Relaxed structures: In2AuCl3

Hydrostatic pressure was applied to In2AuCl3. The atoms and the lattice relaxed at each pressure.

In2AuCl3 (P-3m1), unstable to distortion according to a learned potential, relaxed in PBEsol (GPAW):
{"group": "P-3m1", "cell": {"a": 4.22, "c": 10.18}, "sites": [["Au", "1a", 0, 0, 0], ["Cl", "1b", 0, 0, 0.5], ["Cl", "2d", "1/3", "2/3", 0.8742], ["In", "2d", "1/3", "2/3", 0.3102]]}

In2AuCl3 (P-3m1), at 1.5 GPa, relaxed in PBEsol (GPAW) (doubtful):
{"group": "P-3m1", "cell": {"a": 4.181, "c": 9.973}, "sites": [["Au", "1a", 0, 0, 0], ["Cl", "1b", 0, 0, 0.5], ["Cl", "2d", "1/3", "2/3", 0.8729], ["In", "2d", "1/3", "2/3", 0.3108]]}

In2AuCl3 (P-3m1), at 3 GPa, relaxed in PBEsol (GPAW) (doubtful):
{"group": "P-3m1", "cell": {"a": 4.177, "c": 9.657}, "sites": [["Au", "1a", 0, 0, 0], ["Cl", "1b", 0, 0, 0.5], ["Cl", "2d", "1/3", "2/3", 0.8717], ["In", "2d", "1/3", "2/3", 0.3109]]}
